Magnetic moments of BaMn6Ni2Al3 (P6/mmm)

The starting structure is that of BaNi2Al9 (P6/mmm), with the Al on one of its sites replaced by Mn.

Method
VASP relaxed the atoms and the lattice in PBE, with PBE PAW potentials (Al, Mn_pv, Ni_pv, Ba_sv_GW), a 520 eV cutoff, Gaussian smearing of 0.1 eV and 4×4×7 k-points along the computed cell's own vectors. The spins are collinear and spin–orbit coupling is left out, so no moment has an orbital part. An atom's moment is the part within a sphere round it, so the atoms' moments needn't add up to the cell's. In a test, such moments on V to Ni lay typically 0.2 to 0.4 μB from measured ordered moments. In a test, a search of spin orders like the one below ended with antiparallel spins for three in four known antiferromagnets, and with parallel ones for seven in eight ferromagnets.

Computing times, on virtual CPUs of a shared Intel Xeon server
Method | k-points | Work | Runs | Total CPU time
PBE (VASP) | 4×4×7 | 1 cell of 12 atoms, relaxed | 12 | 3.7 h
A total includes any relaxation, mostly from another method's geometry, and further runs for band edges, spin states, other properties or references, whose cells and meshes can differ.

The PBE formation energy is against the pure elements, each relaxed by the same method, and has no fitted corrections. In a test on known compounds, such values lay typically 0.05 eV per atom from measured enthalpies, and over 0.18 in one case of ten.

Structure
The crystal is hexagonal (P6/mmm). Its 12-atom cell in fractional coordinates:
a, b, c = 7.809, 7.809, 3.895 Å; α, β, γ = 90°, 90°, 120°
Al 0.5 0 0
Al 0.5 0.5 0
Al 0 0.5 0
Mn 0.2119 0.4238 0.5
Mn 0.7881 0.2119 0.5
Mn 0.4238 0.2119 0.5
Mn 0.5762 0.7881 0.5
Mn 0.2119 0.7881 0.5
Mn 0.7881 0.5762 0.5
Ni 0.6667 0.3333 0
Ni 0.3333 0.6667 0
Ba 0 0 0

Spin moments in μB, in the same order of atoms:
PBE: 0.00 0.00 0.00 3.50 −3.50 −3.50 3.50 3.50 −3.50 −0.56 0.56 0.00

Results
Net spin moment of the 12-atom cell: PBE gives 0.00 μB
Formation energy: PBE gives 0.061 eV/atom
Volume: PBE gives 17.14 Å³ per atom

In PBE the state given has antiparallel spins that cancel, and no gap or one of under 0.1 eV. Its spins started with sizes of 4 μB on Mn and 1.5 μB on Ni. The crystal was first relaxed from a start with parallel spins, and two other patterns of signs were then tried at that geometry. The lower lay 66 meV per atom of Mn or Ni below the first state, so it was relaxed in its turn and is the one given. The first had parallel spins, with a net moment of 22.67 μB for this cell. An order that wasn't tried may lie lower. The relaxation kept the symmetry of the atoms and their starting spins. Any distortions of under 0.02 Å were then averaged out.

As the formation energy is positive, the crystal is unstable against its elements in this method.